Tetragonal La3In4Ga from first principles

This crystal was built from La3In4Ge (I4/mcm) by replacing Ge by Ga.

How was it computed?
Structure relaxed by PBEsol in the program Quantum ESPRESSO. Relaxed separately: the machine-learned potential PET-OMAD-S.

Computing times, on virtual CPUs of a shared server
Method | k-points | One run
PBEsol (Quantum ESPRESSO) | 5×5×5 | 5.7 min on 16 CPUs
PET-OMAD-S | n/a | under 1 s on 1 CPU
One run is the wall time to compute the 16-atom cell from scratch, at fixed geometry with those k-points, plus any analysis of its bands, orbitals and charges, which differs between methods.

The density of states is a broadened average over interpolated bands, and can be 20% or more from the value at the Fermi level itself.

Where are the atoms?
The crystal is tetragonal, I4/mcm (No. 140), with a = 8.535 Å, c = 12.069 Å. Its sites are Ga 4c (0, 0, 0); In 16l (0.356, 0.144, 0.1821); La 4a (0, 0, 1/4), 8h (0.162, 0.338, 0).

What does the calculation predict?
Method | Formation energy (eV/atom) | Volume per atom (Å³) | Density of states within 0.4 eV of E_F (states/eV per atom)
PBEsol | −0.569 | 27.48 | 0.69
PET-OMAD-S | −0.513 | 27.42 | n/a

It has no band gap in PBEsol, and the states at the Fermi level are mainly La d and In p. PBEsol in the program GPAW has no result, as it didn't converge within the allowed steps. PBE in the program GPAW has no result, as it didn't converge within the allowed steps.

What is known of its stability?
At 0 K, PET-OMAD-S finds it unstable, with imaginary vibration at the zone centre (down to 72i cm⁻¹).